Computed properties of InScB2P4 (I-42m)

This crystal was built from InGaB2N4 (I-42m; itself made from BN by substitution) by replacing Ga by Sc, then replacing N by P.

How was it computed?
We optimised the atoms and lattice with plane-wave r2SCAN in our DFT code, keeping the symmetry. We then ran the hybrid HSE06 (our DFT code) on the result. For comparison we relaxed it with PBEsol (GPAW).

Computing times, on virtual CPUs of a shared AMD EPYC server
Method | k-points | One run
r2SCAN (our DFT code) | 10×10×10 | 86 s on 1 CPU
r2SCAN (GPAW) | 10×10×10 | not given
PBEsol (GPAW) | 10×10×10 | not given
HSE06 (our DFT code) | 10×10×10 | 2.8 min on 12 CPUs
RPA@r2SCAN (VASP) | n/a | not given
One run is the wall time to compute the 8-atom cell from scratch, at fixed geometry with those k-points, plus any analysis of its bands, orbitals and charges, which differs between methods. The RPA's time for a cell covers about twenty starts of its program, on the primitive cell and several k-meshes, which count as one run.

The formation energy's elemental references include orthorhombic P.

What does the calculation predict?
Band gap (eV): r2SCAN gives 0.19, HSE06 gives 0.62, PBEsol gives 0.00
Formation energy (eV/atom): r2SCAN gives −0.271, PBEsol gives −0.226
Volume per atom (Å³): r2SCAN gives 17.16, PBEsol gives 16.53
Harmonic-mean electron mass (m_e): HSE06 gives 0.326

The r2SCAN gap is so narrow that the bands may be crossed or inverted. The machine-learned potential MACE-MPA-0 has no result, as it relaxes the crystal to another structure.

What is known of its stability?
The RPA's numerical error is about 5 meV per atom in a crystal with a clear gap and 15 in one without, or at times three times that, so it doesn't resolve smaller differences. In RPA@r2SCAN (VASP), at the r2SCAN geometry, this crystal's formation energy from the elements is −0.235 eV/atom.

Where are the atoms?
data_InScB2P4
_symmetry_space_group_name_H-M 'I-42m'
_symmetry_Int_Tables_number 121
_cell_length_a 4.784
_cell_length_b 4.784
_cell_length_c 11.992
_cell_angle_alpha 90
_cell_angle_beta 90
_cell_angle_gamma 90
loop_
_atom_site_label
_atom_site_fract_x
_atom_site_fract_y
_atom_site_fract_z
B1 0 0.5 0.25
P1 0.2379 0.2379 0.3414
Sc1 0 0 0.5
In1 0 0 0

Sc has 4 P at 2.49 Å; In has 4 P at 2.60 Å; B has 4 P at 2.02 Å.